Crystal record: Ti3Ta3C2N4 (P3m1)

Ti3Ta3C2N4 was modelled from Ti3V3C2N4 (P3m1; itself made from TiN by substitution) by replacing V by Ta.

Structure relaxed by r2SCAN in our DFT code. Relaxed separately: the hybrid HSE06 (our DFT code), PBEsol (our DFT code) and the machine-learned potential MACE-MPA-0.

Computing times, on virtual CPUs of a shared AMD EPYC server
Method | k-points | One run
r2SCAN (our DFT code) | 12×12×2 | 46 s on 1 CPU
r2SCAN (VASP) | 12×12×2 | not given
PBEsol (our DFT code) | 12×12×2 | 33 s on 1 CPU
r2SCAN+SOC (our DFT code) | 12×12×2 | 2.4 min on 1 CPU
HSE06 (our DFT code) | 11×11×2 | 72 s on 4 CPUs
MACE-MPA-0 | n/a | under 1 s on 1 CPU
One run is the wall time to compute the 12-atom cell from scratch, at fixed geometry with those k-points, plus any analysis of its bands, orbitals and charges, which differs between methods.

The formation energy's elemental references include diamond-cubic C. HSE06 tends to make a metal's bands too wide and its moments too large, so a GGA is often nearer to measurement. The density of states is a broadened average over interpolated bands, and can be 20% or more from the value at the Fermi level itself.

The crystal is trigonal (P3m1). Its primitive cell in fractional coordinates:
a, b, c = 3.068, 3.068, 15.133 Å; α, β, γ = 90°, 90°, 120°
C 0.3333 0.6667 0.4223
C 0 0 0.7471
N 0.6667 0.3333 0.0769
N 0 0 0.2479
N 0.6667 0.3333 0.5848
N 0.3333 0.6667 0.9191
Ti 0 0 0.0022
Ti 0 0 0.5014
Ti 0.3333 0.6667 0.6681
Ta 0.3333 0.6667 0.16
Ta 0.6667 0.3333 0.3406
Ta 0.6667 0.3333 0.8297

Property | Method and value
Formation energy (eV/atom) | r2SCAN gives −1.321, HSE06 gives −1.258, PBEsol gives −1.302, MACE-MPA-0 gives −1.200
Volume per atom (Å³) | r2SCAN gives 10.28, HSE06 gives 10.14, PBEsol gives 10.10, MACE-MPA-0 gives 10.33
Bulk modulus (GPa) | PBEsol gives 312, MACE-MPA-0 gives 294
Density of states within 0.4 eV of E_F (states/eV per atom) | r2SCAN gives 0.36, HSE06 gives 0.27, PBEsol gives 0.37
Shear modulus (GPa) | PBEsol gives 182, MACE-MPA-0 gives 79
Debye temperature from elasticity (K) | PBEsol gives 637, MACE-MPA-0 gives 428

It has no band gap in r2SCAN, and the states at the Fermi level are mainly Ti d and Ta d. It has none in HSE06 either.

At 0 K, PBEsol finds an imaginary vibration in a supercell of 600 atoms, which may only come from too few k-points.